Relaxed structures: RuIr

In RuIr, every Ir atom was replaced by Co, Rh or Pt. Each began in the structure of RuIr, and the atoms and the lattice relaxed within its symmetry.

RuIr (R-3m), relaxed in LDA (VASP):
{"group": "R-3m", "cell": {"a": 2.675, "c": 13.104}, "sites": [["Ir", "3a", 0, 0, 0], ["Ru", "3b", 0, 0, 0.5]]}

RuCo (R-3m), spin-polarized, relaxed in LDA (VASP) (doubtful):
{"group": "R-3m", "cell": {"a": 2.551, "c": 12.291}, "sites": [["Co", "3a", 0, 0, 0], ["Ru", "3b", 0, 0, 0.5]]}

RuRh (R-3m), relaxed in LDA (VASP):
{"group": "R-3m", "cell": {"a": 2.646, "c": 13.012}, "sites": [["Rh", "3a", 0, 0, 0], ["Ru", "3b", 0, 0, 0.5]]}

RuPt (R-3m), relaxed in PBEsol (GPAW):
{"group": "R-3m", "cell": {"a": 2.72, "c": 13.269}, "sites": [["Pt", "3a", 0, 0, 0], ["Ru", "3b", 0, 0, 0.5]]}

RuPt (R-3m), relaxed in LDA (VASP):
{"group": "R-3m", "cell": {"a": 2.706, "c": 13.196}, "sites": [["Pt", "3a", 0, 0, 0], ["Ru", "3b", 0, 0, 0.5]]}

RuCo (R-3m), held on the lattice of RuIr, spin-polarized, relaxed in PBEsol (GPAW):
{"group": "R-3m", "cell": {"a": 2.684, "c": 13.156}, "sites": [["Co", "3a", 0, 0, 0], ["Ru", "3b", 0, 0, 0.5]]}

RuCo (R-3m), held on the lattice of RuIr, spin-polarized, relaxed in LDA (VASP):
{"group": "R-3m", "cell": {"a": 2.675, "c": 13.104}, "sites": [["Co", "3a", 0, 0, 0], ["Ru", "3b", 0, 0, 0.5]]}
